Computed properties of WReTe4 (Cmm2)

WReTe4 was derived from WMoTe4 (Cmm2) by replacing Mo by Re.

VASP relaxed the cell in r2SCAN+rVV10, with PBE PAW potentials (Te, W_sv, Re), a 450 eV cutoff, Gaussian smearing of 0.1 eV.

Computing times, on virtual CPUs of a shared AMD EPYC server
Method | k-points | One run
r2SCAN+rVV10 (VASP) | 10×6×10 | 3.2 min on 6 CPUs
r2SCAN+rVV10 (VASP, second run) | 10×6×10 | 7.4 min on 2 CPUs
rMS-RPBEl (VASP) | 10×6×10 | 6.1 min on 2 CPUs
One run is the wall time to compute the 6-atom cell from scratch, at fixed geometry with those k-points, plus any analysis of its bands, orbitals and charges, which differs between methods.

A machine-learned potential finds that this structure, once disturbed, distorts and gains at least 11 meV per atom. The density of states is a broadened average over interpolated bands, and can be 20% or more from the value at the Fermi level itself.

Orthorhombic, Cmm2 (No. 35), with a = 3.413 Å, b = 15.134 Å, c = 6.260 Å
Re 2b (0, 1/2, 0.443)
Te 4e (0, 0.1053, 0.674), 4e (0, 0.3681, 0.165)
W 2a (0, 0, 0.050)

In r2SCAN+rVV10 it is unstable against its elements.

Property | r2SCAN+rVV10
Formation energy (eV/atom) | 0.036
Volume per atom (Å³) | 26.95
Density of states at E_F (states/eV per atom) | 0.34

It has no band gap in r2SCAN+rVV10, and the states at the Fermi level are mainly Re d and W d. The hybrid HSE06 in the program VASP has no result, as it failed a test of convergence.